Relaxed structures: SnPt4S7Se3

In SnPt4S7Se3, one Pt atom in 12 (site 3 of 4) was replaced by Al or Bi. All runs used one cell of 45 atoms, in which the atoms and the lattice relaxed.

SnPt4S7Se3 (P3m1), relaxed in SCAN+rVV10 (VASP):
{"group": "P3m1", "cell": {"a": 3.601, "c": 27.202}, "sites": [["Pt", "1a", 0, 0, 0.4185], ["Pt", "1a", 0, 0, 0.6023], ["Pt", "1a", 0, 0, 0.7874], ["Pt", "1a", 0, 0, 0.9851], ["S", "1b", "1/3", "2/3", 0.1469], ["S", "1b", "1/3", "2/3", 0.375], ["S", "1b", "1/3", "2/3", 0.559], ["S", "1b", "1/3", "2/3", 0.7433], ["S", "1b", "1/3", "2/3", 0.9411], ["S", "1c", "2/3", "1/3", 0.4617], ["S", "1c", "2/3", "1/3", 0.6456], ["Se", "1c", "2/3", "1/3", 0.0338], ["Se", "1c", "2/3", "1/3", 0.2623], ["Se", "1c", "2/3", "1/3", 0.836], ["Sn", "1a", 0, 0, 0.202]]}

Al substituting for Pt (site 3 of 4) in SnPt4S7Se3 (P3m1), 1 in 12, relaxed in r2SCAN+D3(BJ) (VASP):
{"group": "P31m", "cell": {"a": 6.26, "c": 26.509}, "sites": [["Al", "1a", 0, 0, 0.3959], ["Pt", "1a", 0, 0, 0.0177], ["Pt", "1a", 0, 0, 0.2139], ["Pt", "1a", 0, 0, 0.5801], ["Pt", "2b", "1/3", "2/3", 0.0177], ["Pt", "2b", "1/3", "2/3", 0.2144], ["Pt", "2b", "1/3", "2/3", 0.3953], ["Pt", "2b", "1/3", "2/3", 0.5796], ["S", "3c", 0, 0.3318, 0.2596], ["S", "3c", 0, 0.3332, 0.0632], ["S", "3c", 0, 0.3335, 0.8543], ["S", "3c", 0, 0.3344, 0.6248], ["S", "3c", 0, 0.3368, 0.4411], ["S", "3c", 0, 0.6636, 0.3499], ["S", "3c", 0, 0.668, 0.5351], ["Se", "3c", 0, 0.6657, 0.1636], ["Se", "3c", 0, 0.6666, 0.9669], ["Se", "3c", 0, 0.6669, 0.7364], ["Sn", "1a", 0, 0, 0.798], ["Sn", "2b", "1/3", "2/3", 0.7979]]}

Al substituting for Pt (site 3 of 4) in SnPt4S7Se3 (P3m1), 1 in 12, relaxed in rev-vdW-DF2 (VASP):
{"group": "P31m", "cell": {"a": 6.318, "c": 25.828}, "sites": [["Al", "1a", 0, 0, 0.3956], ["Pt", "1a", 0, 0, 0.0194], ["Pt", "1a", 0, 0, 0.2118], ["Pt", "1a", 0, 0, 0.5799], ["Pt", "2b", "1/3", "2/3", 0.0194], ["Pt", "2b", "1/3", "2/3", 0.2125], ["Pt", "2b", "1/3", "2/3", 0.3953], ["Pt", "2b", "1/3", "2/3", 0.5792], ["S", "3c", 0, 0.3316, 0.2591], ["S", "3c", 0, 0.3332, 0.066], ["S", "3c", 0, 0.3337, 0.8578], ["S", "3c", 0, 0.3345, 0.6257], ["S", "3c", 0, 0.3369, 0.4423], ["S", "3c", 0, 0.6632, 0.3484], ["S", "3c", 0, 0.6683, 0.5335], ["Se", "3c", 0, 0.6658, 0.1602], ["Se", "3c", 0, 0.6666, 0.9669], ["Se", "3c", 0, 0.6671, 0.7347], ["Sn", "1a", 0, 0, 0.799], ["Sn", "2b", "1/3", "2/3", 0.7988]]}

Al substituting for Pt (site 3 of 4) in SnPt4S7Se3 (P3m1), 1 in 12, relaxed in SCAN+rVV10 (VASP):
{"group": "P31m", "cell": {"a": 6.234, "c": 26.789}, "sites": [["Al", "1a", 0, 0, 0.3966], ["Pt", "1a", 0, 0, 0.016], ["Pt", "1a", 0, 0, 0.2152], ["Pt", "1a", 0, 0, 0.5805], ["Pt", "2b", "1/3", "2/3", 0.016], ["Pt", "2b", "1/3", "2/3", 0.2156], ["Pt", "2b", "1/3", "2/3", 0.3959], ["Pt", "2b", "1/3", "2/3", 0.5799], ["S", "3c", 0, 0.3323, 0.26], ["S", "3c", 0, 0.3328, 0.8531], ["S", "3c", 0, 0.3333, 0.0608], ["S", "3c", 0, 0.3344, 0.6244], ["S", "3c", 0, 0.3382, 0.4412], ["S", "3c", 0, 0.6621, 0.3511], ["S", "3c", 0, 0.6679, 0.5361], ["Se", "3c", 0, 0.6658, 0.736], ["Se", "3c", 0, 0.666, 0.1659], ["Se", "3c", 0, 0.6667, 0.9665], ["Sn", "1a", 0, 0, 0.7966], ["Sn", "2b", "1/3", "2/3", 0.7974]]}

Bi substituting for Pt (site 3 of 4) in SnPt4S7Se3 (P3m1), 1 in 12, relaxed in r2SCAN+D3(BJ) (VASP):
{"group": "P31m", "cell": {"a": 6.301, "c": 27.11}, "sites": [["Bi", "1a", 0, 0, 0.3962], ["Pt", "1a", 0, 0, 0.0141], ["Pt", "1a", 0, 0, 0.2041], ["Pt", "1a", 0, 0, 0.5897], ["Pt", "2b", "1/3", "2/3", 0.0142], ["Pt", "2b", "1/3", "2/3", 0.205], ["Pt", "2b", "1/3", "2/3", 0.3959], ["Pt", "2b", "1/3", "2/3", 0.5886], ["S", "3c", 0, 0.3307, 0.249], ["S", "3c", 0, 0.3331, 0.0583], ["S", "3c", 0, 0.3336, 0.8557], ["S", "3c", 0, 0.3352, 0.6325], ["S", "3c", 0, 0.3701, 0.4456], ["S", "3c", 0, 0.6323, 0.3466], ["S", "3c", 0, 0.6694, 0.5455], ["Se", "3c", 0, 0.6652, 0.1559], ["Se", "3c", 0, 0.6665, 0.965], ["Se", "3c", 0, 0.667, 0.741], ["Sn", "1a", 0, 0, 0.8011], ["Sn", "2b", "1/3", "2/3", 0.8009]]}

Bi substituting for Pt (site 3 of 4) in SnPt4S7Se3 (P3m1), 1 in 12, relaxed in rev-vdW-DF2 (VASP):
{"group": "P31m", "cell": {"a": 6.37, "c": 26.121}, "sites": [["Bi", "1a", 0, 0, 0.3955], ["Pt", "1a", 0, 0, 0.0167], ["Pt", "1a", 0, 0, 0.2044], ["Pt", "1a", 0, 0, 0.5874], ["Pt", "2b", "1/3", "2/3", 0.0168], ["Pt", "2b", "1/3", "2/3", 0.2056], ["Pt", "2b", "1/3", "2/3", 0.3949], ["Pt", "2b", "1/3", "2/3", 0.5859], ["S", "3c", 0, 0.3302, 0.2511], ["S", "3c", 0, 0.3332, 0.0623], ["S", "3c", 0, 0.3339, 0.8595], ["S", "3c", 0, 0.3359, 0.6315], ["S", "3c", 0, 0.3702, 0.4465], ["S", "3c", 0, 0.6324, 0.3437], ["S", "3c", 0, 0.6705, 0.5415], ["Se", "3c", 0, 0.6652, 0.1545], ["Se", "3c", 0, 0.6667, 0.9656], ["Se", "3c", 0, 0.6675, 0.7386], ["Sn", "1a", 0, 0, 0.8019], ["Sn", "2b", "1/3", "2/3", 0.8016]]}

Bi substituting for Pt (site 3 of 4) in SnPt4S7Se3 (P3m1), 1 in 12, relaxed in SCAN+rVV10 (VASP):
{"group": "P31m", "cell": {"a": 6.272, "c": 27.641}, "sites": [["Bi", "1a", 0, 0, 0.3959], ["Pt", "1a", 0, 0, 0.0125], ["Pt", "1a", 0, 0, 0.2026], ["Pt", "1a", 0, 0, 0.5911], ["Pt", "2b", "1/3", "2/3", 0.0126], ["Pt", "2b", "1/3", "2/3", 0.2034], ["Pt", "2b", "1/3", "2/3", 0.3959], ["Pt", "2b", "1/3", "2/3", 0.5903], ["S", "3c", 0, 0.3311, 0.2463], ["S", "3c", 0, 0.3332, 0.0555], ["S", "3c", 0, 0.3334, 0.8564], ["S", "3c", 0, 0.335, 0.6328], ["S", "3c", 0, 0.3715, 0.4444], ["S", "3c", 0, 0.6298, 0.3476], ["S", "3c", 0, 0.6691, 0.5483], ["Se", "3c", 0, 0.6655, 0.1559], ["Se", "3c", 0, 0.6666, 0.965], ["Se", "3c", 0, 0.6668, 0.7432], ["Sn", "1a", 0, 0, 0.8024], ["Sn", "2b", "1/3", "2/3", 0.8024]]}
